Relaxed structures: VPt3

A uniaxial stress strained VPt3 along [001]. Positive strain is tensile. The atoms and the rest of the lattice relaxed, so that the only stress is the imposed one.

VPt3 (I4/mmm), -1% uniaxial strain along [001], spin-polarized, relaxed in r2SCAN (VASP):
{"group": "I4/mmm", "cell": {"a": 3.877, "c": 7.832}, "sites": [["Pt", "2b", 0, 0, 0.5], ["Pt", "4d", 0, 0.5, 0.25], ["V", "2a", 0, 0, 0]]}

VPt3 (I4/mmm), -1% uniaxial strain along [001], spin-polarized, relaxed in PBEsol (VASP):
{"group": "I4/mmm", "cell": {"a": 3.853, "c": 7.734}, "sites": [["Pt", "2b", 0, 0, 0.5], ["Pt", "4d", 0, 0.5, 0.25], ["V", "2a", 0, 0, 0]]}

VPt3 (I4/mmm), -2% uniaxial strain along [001], spin-polarized, relaxed in r2SCAN (VASP):
{"group": "I4/mmm", "cell": {"a": 3.891, "c": 7.753}, "sites": [["Pt", "2b", 0, 0, 0.5], ["Pt", "4d", 0, 0.5, 0.25], ["V", "2a", 0, 0, 0]]}

VPt3 (I4/mmm), -2% uniaxial strain along [001], spin-polarized, relaxed in PBEsol (VASP):
{"group": "I4/mmm", "cell": {"a": 3.868, "c": 7.656}, "sites": [["Pt", "2b", 0, 0, 0.5], ["Pt", "4d", 0, 0.5, 0.25], ["V", "2a", 0, 0, 0]]}

VPt3 (I4/mmm), -3% uniaxial strain along [001], spin-polarized, relaxed in r2SCAN (VASP):
{"group": "I4/mmm", "cell": {"a": 3.907, "c": 7.674}, "sites": [["Pt", "2b", 0, 0, 0.5], ["Pt", "4d", 0, 0.5, 0.25], ["V", "2a", 0, 0, 0]]}

VPt3 (I4/mmm), -3% uniaxial strain along [001], spin-polarized, relaxed in PBEsol (VASP):
{"group": "I4/mmm", "cell": {"a": 3.883, "c": 7.578}, "sites": [["Pt", "2b", 0, 0, 0.5], ["Pt", "4d", 0, 0.5, 0.25], ["V", "2a", 0, 0, 0]]}

VPt3 (I4/mmm), -3% uniaxial strain along [001], other dimensions held, spin-polarized, relaxed in r2SCAN (VASP):
{"group": "I4/mmm", "cell": {"a": 3.864, "c": 7.674}, "sites": [["Pt", "2b", 0, 0, 0.5], ["Pt", "4d", 0, 0.5, 0.25], ["V", "2a", 0, 0, 0]]}

VPt3 (I4/mmm), -3% uniaxial strain along [001], other dimensions held, spin-polarized, relaxed in PBEsol (VASP):
{"group": "I4/mmm", "cell": {"a": 3.839, "c": 7.578}, "sites": [["Pt", "2b", 0, 0, 0.5], ["Pt", "4d", 0, 0.5, 0.25], ["V", "2a", 0, 0, 0]]}
